Relaxed structures from a DFT study of Ge on Ti's site in TiO2 (I41/amd)

They can include metastable forms and reference structures, such as a clean host or a free molecule. Learned potentials proposed many of the starting structures, and made any amorphous part.

A periodic cell (GeO48Ti23), relaxed in r2SCAN:
72
Lattice="0 0 9.58 -7.5551 7.5551 0 -9.4438 -1.8888 4.79" pbc="T T T"
Ti -3.736 2.828 1.174
Ti -7.56 6.651 1.218
O -5.656 2.838 1.596
O -9.45 6.613 1.616
O -7.543 2.824 3.184
O -3.749 2.829 3.159
O -11.332 6.591 3.189
O -7.558 6.604 3.196
Ti -5.667 -0.946 3.591
Ti -9.442 2.834 3.595
Ti -5.659 2.838 3.574
Ti -9.448 6.604 3.612
O -5.652 0.948 3.989
O -1.893 0.934 4.001
O -13.216 4.721 3.996
O -9.438 4.695 4.024
O -5.652 4.722 3.996
O -9.441 0.946 4.096
O -9.449 -0.916 5.623
O -5.672 -0.946 5.574
O -13.224 2.835 5.573
O -9.441 2.802 5.622
O -5.669 2.838 5.569
O -9.443 6.599 5.588
Ge -9.444 0.943 5.988
Ti -5.707 0.948 5.968
Ti -1.905 0.928 5.99
Ti -13.221 4.721 5.987
Ti -9.438 4.678 6.01
Ti -5.669 4.72 5.988
O -11.302 0.945 6.353
O -7.584 0.947 6.352
O -3.788 0.948 6.388
O -15.109 4.726 6.402
O -11.333 4.727 6.402
O -7.549 4.735 6.407
O -9.445 0.94 7.881
O -5.695 0.943 7.951
O -1.9 0.943 7.977
O -13.22 4.714 7.979
O -9.439 4.718 7.988
O -5.664 4.728 7.979
Ti -11.333 0.938 8.379
Ti -7.557 0.947 8.38
Ti -3.787 0.935 8.365
Ti -15.107 4.723 8.384
Ti -11.335 4.718 8.387
Ti -7.548 4.73 8.399
O -7.552 -0.943 8.789
O -11.321 2.829 8.791
O -7.545 2.845 8.787
O -3.779 2.828 8.778
O -11.338 6.609 8.784
O -7.552 6.639 8.813
O -11.321 0.938 10.355
O -3.79 0.938 10.358
O -7.582 0.951 10.352
O -15.12 4.726 10.373
O -11.334 4.72 10.373
O -7.565 4.732 10.377
Ti -7.556 -0.941 10.778
Ti -11.329 2.828 10.776
Ti -7.539 2.849 10.777
Ti -11.329 6.613 10.778
O -9.449 -0.922 11.204
O -5.67 -0.932 11.183
O -13.218 2.834 11.181
O -9.439 2.825 11.201
O -7.557 -0.942 12.766
O -11.329 2.82 12.765
Ti -9.446 -0.947 13.177
Ti -13.22 2.835 13.17

A periodic cell (GeO48Ti23, charge +2), relaxed in r2SCAN:
72
Lattice="0 0 9.58 -7.5551 7.5551 0 -9.4438 -1.8888 4.79" pbc="T T T"
Ti -3.826 2.832 1.167
Ti -7.476 6.513 1.264
O -5.694 2.862 1.602
O -9.381 6.814 1.595
O -7.581 2.76 3.181
O -3.787 2.82 3.169
O -11.295 6.583 3.153
O -7.53 6.557 3.222
Ti -5.628 -0.985 3.561
Ti -5.711 2.806 3.592
Ti -9.469 2.898 3.58
Ti -9.415 6.657 3.592
O -5.613 0.918 3.961
O -1.832 0.969 4.003
O -13.236 4.709 3.983
O -9.432 4.729 4.013
O -5.65 4.685 4.029
O -9.611 0.951 4.118
O -5.587 -0.994 5.548
O -13.184 2.813 5.562
O -5.862 2.769 5.588
O -9.364 2.858 5.608
O -9.463 6.636 5.581
O -8.879 -0.677 5.825
Ti -5.575 0.861 5.918
Ti -1.867 0.962 5.993
Ge -9.618 1.117 5.988
Ti -13.186 4.683 5.987
Ti -5.696 4.652 5.997
Ti -9.444 4.769 6.018
O -7.812 0.378 6.17
O -3.799 0.974 6.348
O -11.36 0.871 6.366
O -15.064 4.646 6.424
O -11.312 4.683 6.412
O -7.562 4.8 6.44
O -5.836 0.954 7.819
O -9.455 1.111 7.859
O -1.935 0.956 7.967
O -13.209 4.736 7.988
O -9.438 4.796 8.005
O -5.69 4.768 7.997
Ti -7.638 0.907 8.44
Ti -11.396 0.969 8.394
Ti -3.807 0.95 8.361
Ti -15.071 4.685 8.411
Ti -11.331 4.738 8.401
Ti -7.56 4.747 8.401
O -7.606 -0.966 8.802
O -3.853 2.826 8.76
O -11.368 2.851 8.8
O -7.564 2.878 8.794
O -11.377 6.634 8.768
O -7.564 6.781 8.945
O -7.587 0.937 10.331
O -3.86 0.952 10.326
O -11.319 0.952 10.36
O -15.096 4.698 10.395
O -11.275 4.747 10.384
O -7.591 4.74 10.419
Ti -7.487 -1.015 10.776
Ti -7.573 2.806 10.774
Ti -11.354 2.854 10.777
Ti -11.265 6.64 10.767
O -5.645 -0.953 11.159
O -9.436 -0.917 11.225
O -13.247 2.771 11.171
O -9.453 2.826 11.195
O -7.534 -0.897 12.754
O -11.352 2.863 12.755
Ti -9.404 -0.862 13.114
Ti -13.237 2.831 13.154

A periodic cell (GeO48Ti23, charge +1, atomic moments summing to 0.8 μB), relaxed in r2SCAN:
72
Lattice="0 0 9.58 -7.5551 7.5551 0 -9.4438 -1.8888 4.79" pbc="T T T"
Ti -3.747 2.823 1.169
Ti -7.562 6.637 1.22
O -5.659 2.84 1.593
O -9.451 6.621 1.613
O -7.541 2.821 3.19
O -3.743 2.826 3.156
O -11.328 6.586 3.195
O -7.555 6.589 3.201
Ti -5.666 -0.944 3.584
Ti -9.441 2.834 3.585
Ti -5.656 2.841 3.573
Ti -9.445 6.605 3.616
O -5.639 0.946 3.984
O -1.884 0.931 3.996
O -13.213 4.722 3.995
O -9.437 4.688 4.026
O -5.644 4.718 3.993
O -9.441 0.944 4.094
O -9.456 -0.913 5.642
O -5.681 -0.944 5.582
O -13.226 2.835 5.582
O -9.441 2.8 5.641
O -5.673 2.836 5.573
O -9.44 6.6 5.593
Ge -9.445 0.943 5.985
Ti -5.696 0.948 5.968
Ti -1.901 0.925 5.993
Ti -13.221 4.719 5.988
Ti -9.436 4.687 6.018
Ti -5.665 4.717 5.99
O -11.301 0.948 6.332
O -7.589 0.939 6.331
O -3.786 0.94 6.383
O -15.112 4.734 6.392
O -11.333 4.719 6.392
O -7.549 4.721 6.403
O -9.444 0.942 7.877
O -5.701 0.951 7.944
O -1.903 0.955 7.98
O -13.22 4.713 7.976
O -9.441 4.733 7.988
O -5.668 4.742 7.981
Ti -11.329 0.943 8.389
Ti -3.791 0.941 8.362
Ti -7.56 0.951 8.389
Ti -15.106 4.727 8.392
Ti -11.338 4.724 8.392
Ti -7.551 4.736 8.403
O -7.554 -0.943 8.786
O -11.316 2.829 8.787
O -7.549 2.847 8.786
O -3.789 2.83 8.775
O -11.343 6.612 8.785
O -7.554 6.645 8.818
O -11.318 0.937 10.353
O -7.583 0.949 10.35
O -3.788 0.94 10.364
O -15.118 4.723 10.373
O -11.335 4.719 10.374
O -7.57 4.731 10.383
Ti -7.553 -0.948 10.775
Ti -11.329 2.826 10.775
Ti -7.54 2.843 10.773
Ti -11.331 6.606 10.775
O -9.446 -0.93 11.205
O -5.669 -0.933 11.184
O -13.217 2.825 11.183
O -9.439 2.823 11.203
O -7.556 -0.934 12.772
O -11.329 2.822 12.772
Ti -9.447 -0.942 13.166
Ti -13.222 2.839 13.163

A periodic cell (GeO48Ti23, charge +2), relaxed in r2SCAN:
72
Lattice="0 0 9.58 -7.5551 7.5551 0 -9.4438 -1.8888 4.79" pbc="T T T"
Ti -4.048 2.859 0.968
Ti -7.571 6.661 1.231
O -9.448 6.636 1.631
O -5.761 2.826 1.655
O -3.462 2.733 3.004
O -7.564 6.536 3.204
O -11.316 6.634 3.19
O -7.631 2.855 3.252
Ti -5.652 -0.91 3.582
Ti -9.576 2.838 3.617
Ti -5.884 2.872 3.6
Ti -9.445 6.583 3.631
O -5.574 1.002 3.964
O -5.618 4.721 3.966
O -13.197 4.762 3.975
O -9.395 0.948 4.069
O -1.768 0.91 4.058
O -9.502 4.676 4.059
O -13.398 2.872 5.526
O -9.518 -0.855 5.641
O -5.63 -0.921 5.554
O -5.658 2.857 5.559
O -9.462 6.563 5.627
O -9.561 2.727 5.652
Ge -9.165 0.938 5.911
Ti -5.566 0.969 5.929
Ti -1.851 0.868 6.025
Ti -9.476 4.655 6.033
Ti -5.71 4.739 5.968
Ti -13.243 4.756 5.984
O -7.449 0.966 6.358
O -3.741 0.953 6.384
O -11.364 4.684 6.418
O -7.585 4.679 6.388
O -15.128 4.828 6.4
O -11.84 1.101 6.739
O -9.424 0.94 7.759
O -5.713 4.779 7.95
O -5.65 0.935 7.964
O -1.878 0.961 8.005
O -13.234 4.711 7.979
O -9.462 4.725 7.998
Ti -7.457 0.936 8.376
Ti -3.74 0.894 8.374
Ti -15.119 4.738 8.376
Ti -11.367 4.709 8.399
Ti -7.588 4.756 8.393
Ti -11.105 0.914 8.577
O -3.864 2.854 8.701
O -7.565 -0.925 8.784
O -7.575 2.852 8.8
O -11.317 6.6 8.781
O -7.556 6.656 8.835
O -11.287 2.827 8.85
O -7.611 0.959 10.345
O -3.808 0.96 10.323
O -11.269 0.933 10.446
O -15.141 4.734 10.357
O -11.363 4.743 10.402
O -7.578 4.746 10.379
Ti -7.667 2.862 10.735
Ti -7.531 -0.935 10.782
Ti -11.402 2.878 10.788
Ti -11.316 6.631 10.789
O -9.425 -0.955 11.221
O -5.663 -0.903 11.175
O -13.256 2.861 11.163
O -9.484 2.858 11.232
O -7.537 -0.912 12.778
O -11.397 2.801 12.787
Ti -13.297 2.922 13.145
Ti -9.424 -0.949 13.171

A periodic cell (GeO96Ti47), relaxed in r2SCAN:
144
Lattice="0 -7.5551 9.58 0 7.5551 9.58 -11.3326 -7.5551 0" pbc="T T T"
O -3.78 -2.832 0.79
Ti -7.59 -4.726 1.178
Ti 0.001 -0.915 1.213
O -5.679 -4.722 1.6
O -1.891 -0.948 1.609
O -11.331 -8.501 3.191
O -7.585 -4.723 3.163
O -3.787 -4.723 3.185
O -3.778 -0.95 3.185
Ti -9.441 -8.498 3.593
Ti -9.45 -4.721 3.592
Ti -5.679 -4.722 3.577
Ti -1.89 -0.947 3.593
O -9.448 -6.609 4.002
O -5.678 -6.609 3.993
O -5.678 -2.836 3.992
O -1.889 -2.837 3.997
O -1.881 0.942 4.002
O -9.45 -8.502 5.583
O -9.48 -4.721 5.572
O -5.678 -4.722 5.572
O -1.897 -4.724 5.576
O -1.884 -0.95 5.583
O -5.667 -0.945 5.577
O -1.856 2.831 5.572
Ti -9.44 -10.39 5.986
Ti -9.452 -6.613 5.989
Ti -5.672 -6.608 5.983
Ti -9.452 -2.828 5.988
Ti -5.672 -2.836 5.982
Ti -1.892 -2.84 5.985
Ti -1.88 0.938 5.988
O -7.563 -6.605 6.393
O -3.781 -6.61 6.389
O -0.001 -2.858 6.403
O -7.563 -2.839 6.393
O -3.782 -2.833 6.389
O 0 0.931 6.404
O -3.769 0.951 6.393
O 0 4.736 6.404
O -9.443 -10.394 7.971
O -9.447 -6.619 7.98
O -5.668 -6.611 7.971
O -1.889 -6.608 7.971
O -9.447 -2.828 7.98
O -5.669 -2.834 7.97
O -1.889 -2.839 7.972
O -5.663 0.943 7.97
O -1.884 0.937 7.979
O -1.885 4.726 7.98
Ti -11.331 -14.165 8.382
Ti -7.553 -10.389 8.378
Ti -7.556 -6.613 8.383
Ti -3.779 -6.612 8.378
Ti -7.557 -2.838 8.383
Ti -3.781 -2.827 8.378
Ti -0.001 -2.836 8.381
Ti -7.551 0.938 8.378
Ti -3.775 0.948 8.383
Ti 0.001 0.937 8.4
Ti 0 4.727 8.401
O -7.553 -8.501 8.785
O -3.776 -8.5 8.785
O -11.331 -4.723 8.79
O -7.555 -4.725 8.789
O -3.776 -4.719 8.779
O 0.001 -0.97 8.809
O -11.331 -0.92 8.809
O -7.553 -0.95 8.785
O -3.776 -0.94 8.785
O -3.775 2.835 8.789
O 0.001 -4.722 8.875
O -11.331 -14.141 10.401
O -7.553 -10.388 10.363
O -7.553 -6.613 10.369
O -3.781 -6.612 10.363
O -0.001 -2.86 10.402
O -7.552 -2.836 10.369
O -3.782 -2.828 10.362
O -7.552 0.937 10.362
O -3.781 0.946 10.369
O -0.001 0.937 10.372
O 0 4.728 10.372
Ti -11.331 -8.532 10.793
Ti -7.554 -8.503 10.774
Ti -3.776 -8.498 10.775
Ti -7.541 -4.725 10.779
Ti -3.741 -4.72 10.758
Ge 0.001 -4.723 10.774
Ti -7.554 -0.948 10.775
Ti -3.776 -0.942 10.775
Ti -3.79 2.835 10.779
Ti 0.001 2.832 10.777
O -9.472 -12.278 11.149
O -1.86 -4.722 11.149
O -9.44 -8.495 11.188
O -5.665 -8.5 11.182
O -9.438 -4.722 11.184
O -5.652 -4.722 11.181
O -9.439 -0.949 11.19
O -5.665 -0.945 11.183
O -1.892 -0.941 11.19
O -1.893 2.832 11.184
O -3.747 -4.721 12.743
O 0.001 -4.723 12.675
O -7.553 -8.496 12.765
O -7.543 -4.723 12.765
O -7.553 -0.948 12.765
O -3.778 -0.942 12.765
O 0 -0.944 12.771
O 0.001 2.832 12.764
Ti -9.441 -8.497 13.173
Ti -5.665 -8.499 13.169
Ti -9.439 -4.72 13.165
Ti -5.652 -4.722 13.158
Ti -1.882 -4.724 13.171
Ti -5.665 -0.945 13.169
Ti -1.89 -0.947 13.173
Ti -1.892 2.83 13.166
O -9.448 -10.386 13.582
O -9.439 -6.608 13.577
O -5.65 -6.608 13.572
O -9.439 -2.833 13.577
O -5.652 -2.836 13.573
O -1.881 -2.836 13.582
O -1.889 0.943 13.577
O -9.45 -8.494 15.163
O -9.437 -4.72 15.156
O -5.656 -4.722 15.153
O -5.667 -0.945 15.157
O -1.885 -0.943 15.163
Ti -9.439 -6.604 15.565
Ti -5.66 -6.608 15.562
Ti -5.66 -2.836 15.563
Ti -1.88 -2.832 15.569
Ti -1.892 0.945 15.566
O -11.331 -6.584 15.983
O -7.55 -6.61 15.969
O -7.551 -2.834 15.968
O -3.77 -2.838 15.973
O -9.442 -6.607 17.551
O -5.663 -2.836 17.551
Ti -3.776 -2.832 17.963
O -7.553 -4.726 18.359

A periodic cell (GeO96Ti47, charge +2), relaxed in r2SCAN:
144
Lattice="0 -7.5551 9.58 0 7.5551 9.58 -11.3326 -7.5551 0" pbc="T T T"
O -3.71 -2.82 0.8
Ti -7.437 -4.801 1.123
O -5.67 -4.701 1.563
O -1.834 -0.777 1.595
O -7.702 -4.729 3.036
O -11.306 -8.548 3.217
O -3.819 -4.723 3.178
O -3.758 -0.949 3.168
Ti -9.399 -8.535 3.613
Ti -5.699 -4.723 3.583
Ti -1.873 -0.923 3.586
Ti -9.511 -4.765 3.673
O -9.489 -6.637 4.015
O -5.724 -6.602 3.978
O -5.717 -2.849 3.974
O -1.904 -2.824 3.984
O -1.836 0.966 4.002
O -5.707 -4.724 5.547
O -9.432 -8.522 5.602
O -9.497 -4.735 5.564
O -1.895 -4.712 5.579
O -5.649 -0.96 5.558
O -1.893 -0.934 5.572
O -1.858 2.848 5.58
Ti -9.44 -10.416 5.999
Ti -9.449 -6.659 6.008
Ti -5.691 -6.614 5.979
Ti -9.45 -2.805 5.983
Ti -5.68 -2.835 5.978
Ti -1.913 -2.822 5.975
Ti -5.632 0.93 5.962
Ti -1.88 0.945 5.985
O -7.572 -6.612 6.393
O -3.796 -6.585 6.378
O -7.576 -2.858 6.39
O -3.794 -2.851 6.38
O -0.009 -2.844 6.394
O 0 0.933 6.411
O -3.76 0.956 6.384
O -0.006 4.754 6.418
O -9.463 -10.453 7.976
O -9.452 -6.622 7.987
O -5.679 -6.616 7.96
O -1.899 -6.62 7.971
O -9.465 -2.79 7.987
O -5.678 -2.84 7.961
O -1.906 -2.796 7.96
O -5.647 0.923 7.952
O -1.884 0.958 7.981
O -1.881 4.781 7.991
Ti -0.021 -2.782 8.349
Ti -7.572 -10.416 8.385
Ti -7.553 -6.634 8.393
Ti -3.786 -6.611 8.375
Ti -7.563 -2.86 8.377
Ti -3.792 -2.823 8.374
Ti -7.519 0.893 8.352
Ti -3.771 0.949 8.385
Ti -0.006 0.973 8.38
Ti -0.01 4.765 8.385
O -7.558 -8.532 8.794
O -3.786 -8.493 8.785
O -7.577 -4.744 8.784
O -3.78 -4.717 8.778
O -7.559 -0.973 8.775
O -3.781 -0.937 8.787
O -0.003 -0.945 8.801
O -3.774 2.843 8.793
O -0.003 2.878 8.797
O -0.158 -4.721 8.892
O -0.002 6.761 8.933
O -7.474 0.889 10.343
O -7.714 -10.452 10.375
O -11.27 -10.368 10.389
O -7.537 -6.636 10.371
O -3.838 -6.608 10.356
O -7.536 -2.862 10.36
O -3.761 -2.832 10.361
O -3.779 0.952 10.37
O -0.006 0.957 10.368
O -0.014 4.735 10.403
O -10.765 -13.908 10.616
Ti -3.816 -4.718 10.746
Ti -11.328 -8.475 10.805
Ti -7.558 -8.541 10.773
Ti -3.754 -8.48 10.774
Ti -7.555 -4.751 10.77
Ti -11.322 -4.75 10.794
Ge -0.166 -4.563 10.773
Ti -11.266 -1.05 10.848
Ti -7.515 -0.991 10.776
Ti -3.766 -0.942 10.772
Ti -3.73 2.842 10.766
O -9.696 -12.845 10.941
O -5.663 -8.565 11.163
O -9.443 -8.461 11.194
O -1.91 -4.793 11.162
O -9.446 -4.726 11.182
O -5.67 -4.716 11.183
O -9.398 -1.017 11.207
O -5.646 -0.989 11.189
O -1.881 -0.947 11.188
O -1.885 2.825 11.192
O -11.331 -12.121 12.655
O -11.33 -8.498 12.772
O -7.548 -8.5 12.759
O -7.553 -4.738 12.761
O -3.766 -4.715 12.753
O -7.533 -0.949 12.774
O -3.77 -0.91 12.768
O -0.004 2.84 12.767
Ti -5.66 -8.509 13.148
Ti -9.431 -8.509 13.169
Ti -9.443 -4.733 13.171
Ti -5.678 -4.722 13.175
Ti -1.934 -4.701 13.2
Ti -5.644 -0.953 13.181
Ti -1.889 -0.929 13.18
Ti -1.904 2.842 13.185
O -9.431 -10.389 13.581
O -9.438 -6.614 13.58
O -5.644 -6.619 13.56
O -9.421 -2.852 13.59
O -5.656 -2.839 13.587
O -1.918 -2.813 13.591
O -1.888 0.958 13.584
O -9.459 -8.497 15.166
O -9.433 -4.733 15.16
O -5.67 -4.73 15.155
O -5.658 -0.944 15.16
O -1.885 -0.927 15.17
Ti -9.398 -6.609 15.553
Ti -5.669 -2.841 15.576
Ti -1.898 -2.811 15.576
Ti -1.931 0.956 15.575
O -7.533 -6.651 15.948
O -11.324 -6.573 15.99
O -7.556 -2.843 15.982
O -3.777 -2.842 15.985
O -9.421 -6.566 17.541
O -5.671 -2.835 17.57
Ti -11.299 -6.54 17.87
Ti -3.789 -2.82 17.969
O -7.506 -4.76 18.333

A periodic cell (GeO96Ti47, charge +1, atomic moments summing to 0.8 μB), relaxed in r2SCAN:
144
Lattice="0 -7.5551 9.58 0 7.5551 9.58 -11.3326 -7.5551 0" pbc="T T T"
O -3.776 -2.833 0.797
Ti -7.576 -4.726 1.179
Ti 0.001 -0.929 1.217
O -5.677 -4.722 1.597
O -1.89 -0.94 1.602
O -7.589 -4.722 3.162
O -3.788 -4.724 3.188
O -3.777 -0.951 3.187
O 0.001 -0.952 3.194
Ti -9.441 -8.498 3.6
Ti -9.451 -4.719 3.607
Ti -5.679 -4.723 3.583
Ti -5.666 -0.945 3.594
Ti -1.891 -0.949 3.6
O -9.453 -6.608 3.999
O -5.684 -6.609 3.992
O -5.683 -2.836 3.991
O -1.894 -2.838 3.999
O -1.881 0.94 3.999
O -9.449 -8.501 5.585
O -9.478 -4.72 5.572
O -5.677 -4.722 5.573
O -1.895 -4.724 5.578
O -1.885 -0.95 5.585
O -5.666 -0.945 5.578
O -1.857 2.832 5.573
Ti -9.437 -10.39 5.989
Ti -9.451 -6.614 5.993
Ti -5.673 -6.609 5.986
Ti -9.45 -2.825 5.992
Ti -5.672 -2.836 5.985
Ti -1.894 -2.841 5.988
Ti -5.657 0.947 5.985
Ti -1.879 0.937 5.992
O -7.564 -6.604 6.396
O -3.781 -6.61 6.392
O 0 -2.856 6.407
O -7.563 -2.839 6.395
O -3.782 -2.834 6.393
O 0 0.932 6.407
O -3.768 0.951 6.396
O 0 4.736 6.407
O -9.442 -10.397 7.978
O -9.448 -6.622 7.983
O -5.669 -6.613 7.975
O -1.89 -6.606 7.977
O -9.448 -2.826 7.982
O -5.669 -2.834 7.974
O -1.889 -2.843 7.978
O -5.663 0.942 7.974
O -1.884 0.932 7.982
O -1.885 4.728 7.982
Ti -7.553 -10.388 8.377
Ti -7.558 -6.612 8.384
Ti -3.782 -6.613 8.377
Ti -7.558 -2.838 8.384
Ti -3.784 -2.828 8.377
Ti -0.002 -2.836 8.371
Ti -7.551 0.938 8.377
Ti -3.776 0.947 8.384
Ti -0.001 0.938 8.401
Ti -0.001 4.727 8.4
O -7.553 -8.502 8.79
O -3.778 -8.499 8.79
O -7.557 -4.725 8.793
O -3.784 -4.721 8.784
O 0 -0.975 8.817
O -7.555 -0.948 8.789
O -3.778 -0.943 8.789
O -3.774 2.834 8.792
O 0 2.833 8.795
O 0 6.64 8.817
O -0.001 -4.723 8.88
O -11.33 -14.139 10.426
O -11.328 -10.418 10.426
O -7.558 -10.39 10.377
O -7.553 -6.614 10.377
O -3.772 -6.612 10.376
O -11.33 -2.828 10.38
O -7.553 -2.836 10.377
O -3.772 -2.83 10.374
O -7.555 0.939 10.375
O -3.777 0.945 10.377
O 0.001 0.936 10.38
Ti -11.331 -8.52 10.799
Ti -7.551 -8.499 10.776
Ti -3.779 -8.503 10.776
Ti -11.331 -4.724 10.78
Ti -7.545 -4.724 10.781
Ti -3.755 -4.721 10.757
Ge 0.001 -4.724 10.776
Ti -7.552 -0.95 10.776
Ti -3.778 -0.94 10.776
Ti -3.785 2.833 10.781
O -9.473 -12.278 11.132
O -1.858 -4.723 11.131
O -9.441 -8.503 11.182
O -5.666 -8.5 11.178
O -9.439 -4.722 11.184
O -5.654 -4.722 11.177
O -9.441 -0.938 11.184
O -5.666 -0.945 11.18
O -1.89 -0.95 11.184
O -1.892 2.832 11.184
O -3.743 -4.723 12.742
O 0 -4.723 12.676
O -7.554 -8.496 12.767
O -7.543 -4.723 12.768
O -7.555 -0.95 12.767
O -3.777 -0.942 12.768
O 0 -0.94 12.775
O 0.001 2.831 12.768
Ti -9.441 -8.495 13.18
Ti -9.44 -4.719 13.169
Ti -5.654 -4.723 13.162
Ti -1.883 -4.725 13.187
Ti -5.666 -0.946 13.174
Ti -1.891 -0.947 13.18
Ti -1.892 2.829 13.169
O -9.452 -10.386 13.578
O -9.441 -6.608 13.579
O -5.651 -6.609 13.572
O -9.441 -2.832 13.579
O -5.652 -2.837 13.572
O -1.881 -2.837 13.578
O -1.894 0.941 13.578
O -9.448 -8.493 15.164
O -9.437 -4.719 15.159
O -5.655 -4.722 15.153
O -5.667 -0.944 15.158
O -1.885 -0.942 15.164
Ti -9.436 -6.602 15.568
Ti -5.658 -2.836 15.566
Ti -1.879 -2.829 15.573
Ti -1.893 0.947 15.569
O -11.331 -6.586 15.987
O -7.55 -6.609 15.973
O -7.551 -2.833 15.972
O -3.769 -2.837 15.976
O -9.443 -6.604 17.558
O -5.663 -2.835 17.555
Ti -3.777 -2.833 17.963
Ti 0 0.947 17.951
O -7.548 -4.725 18.364

A periodic cell (GeO96Ti47, charge +2), relaxed in r2SCAN:
144
Lattice="0 -7.5551 9.58 0 7.5551 9.58 -11.3326 -7.5551 0" pbc="T T T"
O -3.775 -2.824 0.794
Ti -7.451 -4.726 1.131
Ti 0.001 -0.907 1.222
O -5.628 -4.726 1.608
O -1.889 -0.918 1.611
O -11.326 -8.519 3.188
O -7.527 -4.729 3.179
O -3.772 -4.727 3.188
O -3.762 -0.922 3.183
Ti -9.436 -8.507 3.592
Ti -9.343 -4.735 3.598
Ti -5.636 -4.727 3.611
Ti -1.882 -0.957 3.6
O -9.449 -6.612 3.993
O -5.66 -6.624 3.987
O -5.66 -2.825 3.981
O -1.886 -2.84 3.997
O -1.77 0.926 4.06
O -9.437 -8.502 5.579
O -9.503 -4.73 5.558
O -5.667 -4.725 5.573
O -1.909 -4.734 5.577
O -1.901 -0.969 5.602
O -5.684 -0.928 5.561
O -1.786 2.819 5.675
Ti -9.436 -10.383 5.995
Ti -9.455 -6.623 5.994
Ti -5.685 -6.623 5.972
Ti -1.904 -2.856 5.978
Ti -9.466 -2.833 5.986
Ti -5.697 -2.823 5.959
Ti -5.643 0.944 5.989
Ti -1.863 0.881 6.045
O -11.319 -6.671 6.439
O -7.569 -6.596 6.387
O -3.788 -6.64 6.359
O -7.576 -2.858 6.382
O -0.008 -2.853 6.396
O -11.327 -2.797 6.435
O -3.796 -2.815 6.357
O -3.756 0.967 6.398
O -5.687 -2.799 7.944
O -9.441 -10.376 7.974
O -9.444 -6.619 7.991
O -5.678 -6.64 7.954
O -1.896 -6.58 7.963
O -1.905 -2.877 7.965
O -9.448 -2.838 7.989
O -5.656 0.935 7.963
O -1.872 0.921 8.015
O -1.879 4.739 8.02
Ti -3.781 -6.667 8.326
Ti -3.807 -2.768 8.32
Ti -0.024 -2.835 8.347
Ti -7.559 -10.379 8.366
Ti -11.314 -6.636 8.431
Ti -7.554 -6.63 8.377
Ti -11.326 -2.827 8.424
Ti -7.567 -2.821 8.372
Ti -7.547 0.928 8.367
Ti -3.772 0.958 8.384
O -3.867 -4.721 8.684
O -11.242 -12.285 8.821
O -7.557 -8.5 8.782
O -3.768 -8.509 8.77
O -7.555 -4.725 8.796
O -7.561 -0.952 8.781
O -0.001 -1 8.832
O -11.329 -0.908 8.829
O -3.755 -0.928 8.764
O -3.769 2.835 8.793
O 0.001 2.824 8.809
O -7.492 -10.387 10.35
O -3.808 -6.603 10.308
O -3.899 -2.824 10.298
O -7.502 0.936 10.348
O -7.585 -6.615 10.37
O -0.068 -6.525 10.404
O -0.081 -2.94 10.404
O -11.329 -2.818 10.396
O -7.574 -2.837 10.37
O -3.773 0.939 10.371
O 0 0.911 10.399
Ti -4.042 -4.716 10.542
Ge -11.04 -12.288 10.678
Ti -7.663 -4.724 10.729
Ti -7.55 -8.51 10.775
Ti -3.768 -8.489 10.777
Ti -0.006 -1.004 10.805
Ti -7.551 -0.943 10.774
Ti -3.781 -0.944 10.771
Ti -3.756 2.837 10.767
Ti -0.028 2.827 10.767
O -9.323 -12.277 11.147
O -9.445 -8.573 11.181
O -5.657 -8.481 11.18
O -9.476 -4.727 11.206
O -5.749 -4.735 11.231
O -1.899 -0.998 11.189
O -9.441 -0.889 11.181
O -5.665 -0.937 11.185
O -1.89 2.828 11.186
O -2.398 -4.588 11.547
O -11.301 -12.287 12.536
O -3.465 -4.826 12.593
O -7.549 -8.468 12.763
O -7.622 -4.724 12.815
O -7.551 -0.987 12.765
O -3.77 -0.973 12.761
O -0.001 -0.958 12.769
O -0.03 2.824 12.776
Ti -9.438 -8.511 13.169
Ti -5.656 -8.483 13.159
Ti -9.544 -4.729 13.225
Ti -5.873 -4.715 13.193
Ti -5.662 -0.957 13.163
Ti -1.895 -0.969 13.178
Ti -1.911 2.816 13.186
Ti -1.648 -4.747 13.369
O -9.448 -10.402 13.575
O -9.468 -6.62 13.584
O -5.581 -6.576 13.555
O -5.588 -2.866 13.554
O -9.467 -2.838 13.586
O -1.824 -2.846 13.649
O -1.887 0.925 13.574
O -5.684 -0.964 15.147
O -9.438 -8.511 15.158
O -9.462 -4.729 15.176
O -5.695 -4.723 15.155
O -1.896 -0.942 15.183
Ti -9.426 -6.629 15.57
Ti -5.652 -2.836 15.575
Ti -1.88 -2.797 15.62
Ti -1.893 0.939 15.556
O -7.544 -6.61 15.958
O -3.762 -2.865 15.981
O -7.55 -2.844 15.959
O 0 0.946 15.975
O -5.66 -2.827 17.543
O -9.435 -6.632 17.552
Ti -0.004 0.927 17.926
Ti -3.78 -2.839 17.97
O -7.539 -4.725 18.344
